Relaxed structures: TaNi3AlGa

The Ga and Al atoms of TaNi3AlGa were arranged in different patterns on the sites that they share. All patterns used one cell of 12 atoms with 4 of these sites, and the atoms and the lattice relaxed.

TaNi3AlGa (Pmmm), relaxed in r2SCAN (VASP):
{"group": "Pmmm", "cell": {"a": 2.854, "b": 5.643, "c": 9.341}, "sites": [["Al", "2r", 0, 0.5, 0.3453], ["Ga", "2q", 0, 0, 0.341], ["Ni", "2p", 0.5, 0.249, 0.5], ["Ni", "4v", 0.5, 0.2521, 0.1938], ["Ta", "1a", 0, 0, 0], ["Ta", "1e", 0, 0.5, 0]]}

TaNi3AlGa (Pmmm), relaxed in PBEsol (VASP):
{"group": "Pmmm", "cell": {"a": 2.834, "b": 5.624, "c": 9.37}, "sites": [["Al", "2r", 0, 0.5, 0.3447], ["Ga", "2q", 0, 0, 0.3407], ["Ni", "2p", 0.5, 0.2484, 0.5], ["Ni", "4v", 0.5, 0.2517, 0.1918], ["Ta", "1a", 0, 0, 0], ["Ta", "1e", 0, 0.5, 0]]}

TaNi3AlGa (Pmma), relaxed in PBEsol (VASP):
{"group": "Pmma", "cell": {"a": 5.625, "b": 2.836, "c": 9.359}, "sites": [["Al", "2e", 0.25, 0, 0.6582], ["Ga", "2e", 0.25, 0, 0.344], ["Ni", "2d", 0, 0.5, 0.5], ["Ni", "4j", 0.0011, 0.5, 0.192], ["Ta", "2e", 0.25, 0, 0.9983]]}

TaNi3AlGa (Pmm2), relaxed in r2SCAN (VASP):
{"group": "Pmm2", "cell": {"a": 2.84, "b": 2.844, "c": 9.314}, "sites": [["Al", "1a", 0, 0, 0.3449], ["Ga", "1a", 0, 0, 0.6583], ["Ni", "1d", 0.5, 0.5, 0.1964], ["Ni", "1d", 0.5, 0.5, 0.501], ["Ni", "1d", 0.5, 0.5, 0.8081], ["Ta", "1a", 0, 0, 0.0022]]}

TaNi3AlGa (Pmm2), relaxed in PBEsol (VASP):
{"group": "Pmm2", "cell": {"a": 2.825, "b": 2.829, "c": 9.343}, "sites": [["Al", "1a", 0, 0, 0.3445], ["Ga", "1a", 0, 0, 0.6587], ["Ni", "1d", 0.5, 0.5, 0.1942], ["Ni", "1d", 0.5, 0.5, 0.5012], ["Ni", "1d", 0.5, 0.5, 0.8101], ["Ta", "1a", 0, 0, 0.0022]]}
